Relaxed structures: Hf2ZrS6

Shear strain was applied to Hf2ZrS6 between [11-20] and [1-100]. The strain is the decrease of the right angle between them, in hundredths of a radian. Only the atoms relaxed in the strained cells.

Hf2ZrS6 (P-3m1), relaxed in optB88-vdW (CP2K):
{"group": "P-3m1", "cell": {"a": 3.634, "c": 17.362}, "sites": [["Hf", "2c", 0, 0, 0.3338], ["S", "2d", "1/3", "2/3", 0.0846], ["S", "2d", "1/3", "2/3", 0.4166], ["S", "2d", "1/3", "2/3", 0.749], ["Zr", "1a", 0, 0, 0]]}

Hf2ZrS6 (P-3m1), +1.5% shear strain between [11-20] and [1-100], relaxed in PBE+D3(BJ) (GPAW):
{"group": "P-1", "cell": {"a": 3.592, "b": 3.615, "c": 17.223, "alpha": 90.0, "beta": 90.0, "gamma": 119.35}, "sites": [["Hf", "2i", 0, 0.0001, 0.333], ["S", "2i", 0.3334, 0.6646, 0.9149], ["S", "2i", 0.3334, 0.6647, 0.5826], ["S", "2i", 0.3334, 0.6648, 0.2486], ["Zr", "1a", 0, 0, 0]]}

Hf2ZrS6 (P-3m1), +1.5% shear strain between [11-20] and [1-100], relaxed in optB88-vdW (CP2K):
{"group": "P-1", "cell": {"a": 3.61, "b": 3.634, "c": 17.362, "alpha": 90.0, "beta": 90.0, "gamma": 119.35}, "sites": [["Hf", "2i", 0.0001, 0, 0.6662], ["S", "2i", 0.3333, 0.665, 0.251], ["S", "2i", 0.3334, 0.6648, 0.9154], ["S", "2i", 0.3335, 0.6651, 0.5834], ["Zr", "1a", 0, 0, 0]]}

Hf2ZrS6 (P-3m1), +3% shear strain between [11-20] and [1-100], relaxed in PBE+D3(BJ) (GPAW):
{"group": "P-1", "cell": {"a": 3.568, "b": 3.615, "c": 17.223, "alpha": 90.0, "beta": 90.0, "gamma": 118.71}, "sites": [["Hf", "2i", 0, 0.0001, 0.333], ["S", "2i", 0.3335, 0.6626, 0.9149], ["S", "2i", 0.3335, 0.663, 0.2486], ["S", "2i", 0.3335, 0.6627, 0.5826], ["Zr", "1a", 0, 0, 0]]}

Hf2ZrS6 (P-3m1), +3% shear strain between [11-20] and [1-100], relaxed in optB88-vdW (CP2K):
{"group": "P-1", "cell": {"a": 3.587, "b": 3.634, "c": 17.362, "alpha": 90.0, "beta": 90.0, "gamma": 118.71}, "sites": [["Hf", "2i", 0.0015, 0.9988, 0.6663], ["S", "2i", 0.3322, 0.6645, 0.2509], ["S", "2i", 0.3335, 0.6629, 0.9154], ["S", "2i", 0.3348, 0.6625, 0.5834], ["Zr", "1a", 0, 0, 0]]}

Hf2ZrS6 (P-3m1), +4.5% shear strain between [11-20] and [1-100], relaxed in PBE+D3(BJ) (GPAW):
{"group": "P-1", "cell": {"a": 3.545, "b": 3.616, "c": 17.223, "alpha": 90.0, "beta": 90.0, "gamma": 118.05}, "sites": [["Hf", "2i", 0.0001, 0.0003, 0.333], ["S", "2i", 0.3337, 0.6607, 0.5826], ["S", "2i", 0.3337, 0.6607, 0.9148], ["S", "2i", 0.3338, 0.6613, 0.2486], ["Zr", "1a", 0, 0, 0]]}

Hf2ZrS6 (P-3m1), +4.5% shear strain between [11-20] and [1-100], relaxed in optB88-vdW (CP2K):
{"group": "P-1", "cell": {"a": 3.563, "b": 3.635, "c": 17.362, "alpha": 90.0, "beta": 90.0, "gamma": 118.05}, "sites": [["Hf", "2i", 0.0016, 0.9989, 0.6662], ["S", "2i", 0.3324, 0.6629, 0.251], ["S", "2i", 0.3338, 0.6611, 0.9154], ["S", "2i", 0.3351, 0.661, 0.5833], ["Zr", "1a", 0, 0, 0]]}
